Relaxed structures: MgC12

In a sheet of MgC12, every C atom was replaced by B, Si or Ge. Each began in the structure of MgC12, and the atoms and the in-plane lattice relaxed within its symmetry.

A sheet of MgC12, relaxed in r2SCAN (VASP):
13
Lattice="4.3124 0 0 -2.1562 3.7347 0 0 0 16.7489" pbc="T T F"
C 1.44 0 6.513
C 2.873 0 6.513
C -0.72 1.247 6.513
C 0.72 1.247 6.513
C -1.436 2.488 6.513
C 1.436 2.488 6.513
Mg 0 0 8.374
C 1.44 0 10.236
C 2.873 0 10.236
C -0.72 1.247 10.236
C 0.72 1.247 10.236
C -1.436 2.488 10.236
C 1.436 2.488 10.236

A sheet of MgC12, relaxed in PBEsol (GPAW):
13
Lattice="4.3148 0 0 -2.1574 3.7368 0 0 0 16.7489" pbc="T T F"
C 1.441 0 6.51
C 2.874 0 6.51
C -0.72 1.248 6.51
C 0.72 1.248 6.51
C -1.437 2.489 6.51
C 1.437 2.489 6.51
Mg 0 0 8.374
C 1.441 0 10.239
C 2.874 0 10.239
C -0.72 1.248 10.239
C 0.72 1.248 10.239
C -1.437 2.489 10.239
C 1.437 2.489 10.239

A sheet of MgB12, unstable to distortion according to a learned potential, relaxed in r2SCAN (VASP):
13
Lattice="5.0822 0 0 -2.5411 4.4013 0 0 0 17.0258" pbc="T T F"
B 1.702 0 6.713
B 3.381 0 6.713
B -0.851 1.474 6.713
B 0.851 1.474 6.713
B -1.69 2.928 6.713
B 1.69 2.928 6.713
Mg 0 0 8.513
B 1.702 0 10.313
B 3.381 0 10.313
B -0.851 1.474 10.313
B 0.851 1.474 10.313
B -1.69 2.928 10.313
B 1.69 2.928 10.313

A sheet of MgB12, unstable to distortion according to a learned potential, relaxed in PBEsol (GPAW):
13
Lattice="5.0753 0 0 -2.5377 4.3954 0 0 0 17.0258" pbc="T T F"
B 1.701 0 6.746
B 3.374 0 6.746
B -0.851 1.473 6.746
B 0.851 1.473 6.746
B -1.687 2.922 6.746
B 1.687 2.922 6.746
Mg 0 0 8.513
B 1.701 0 10.28
B 3.374 0 10.28
B -0.851 1.473 10.28
B 0.851 1.473 10.28
B -1.687 2.922 10.28
B 1.687 2.922 10.28

A sheet of MgSi12, unstable to distortion according to a learned potential, relaxed in r2SCAN (VASP):
13
Lattice="6.7232 0 0 -3.3616 5.8225 0 0 0 18.0293" pbc="T T F"
Si 2.236 0 6.928
Si 4.488 0 6.928
Si -1.118 1.936 6.928
Si 1.118 1.936 6.928
Si -2.244 3.886 6.928
Si 2.244 3.886 6.928
Mg 0 0 9.015
Si 2.236 0 11.101
Si 4.488 0 11.101
Si -1.118 1.936 11.101
Si 1.118 1.936 11.101
Si -2.244 3.886 11.101
Si 2.244 3.886 11.101

A sheet of MgSi12, unstable to distortion according to a learned potential, relaxed in PBEsol (GPAW):
13
Lattice="6.7485 0 0 -3.3743 5.8444 0 0 0 18.0293" pbc="T T F"
Si 2.244 0 6.976
Si 4.504 0 6.976
Si -1.122 1.944 6.976
Si 1.122 1.944 6.976
Si -2.252 3.901 6.976
Si 2.252 3.901 6.976
Mg 0 0 9.015
Si 2.244 0 11.053
Si 4.504 0 11.053
Si -1.122 1.944 11.053
Si 1.122 1.944 11.053
Si -2.252 3.901 11.053
Si 2.252 3.901 11.053

A sheet of MgGe12, unstable to distortion according to a learned potential, relaxed in r2SCAN (VASP):
13
Lattice="7.0355 0 0 -3.5178 6.0929 0 0 0 18.3638" pbc="T T F"
Ge 2.337 0 7.021
Ge 4.698 0 7.021
Ge -1.169 2.024 7.021
Ge 1.169 2.024 7.021
Ge -2.349 4.069 7.021
Ge 2.349 4.069 7.021
Mg 0 0 9.182
Ge 2.337 0 11.343
Ge 4.698 0 11.343
Ge -1.169 2.024 11.343
Ge 1.169 2.024 11.343
Ge -2.349 4.069 11.343
Ge 2.349 4.069 11.343

A sheet of MgGe12, unstable to distortion according to a learned potential, relaxed in PBEsol (GPAW):
13
Lattice="7.1148 0 0 -3.5574 6.1616 0 0 0 18.3638" pbc="T T F"
Ge 2.361 0 7.051
Ge 4.753 0 7.051
Ge -1.181 2.045 7.051
Ge 1.181 2.045 7.051
Ge -2.377 4.117 7.051
Ge 2.377 4.117 7.051
Mg 0 0 9.182
Ge 2.361 0 11.313
Ge 4.753 0 11.313
Ge -1.181 2.045 11.313
Ge 1.181 2.045 11.313
Ge -2.377 4.117 11.313
Ge 2.377 4.117 11.313
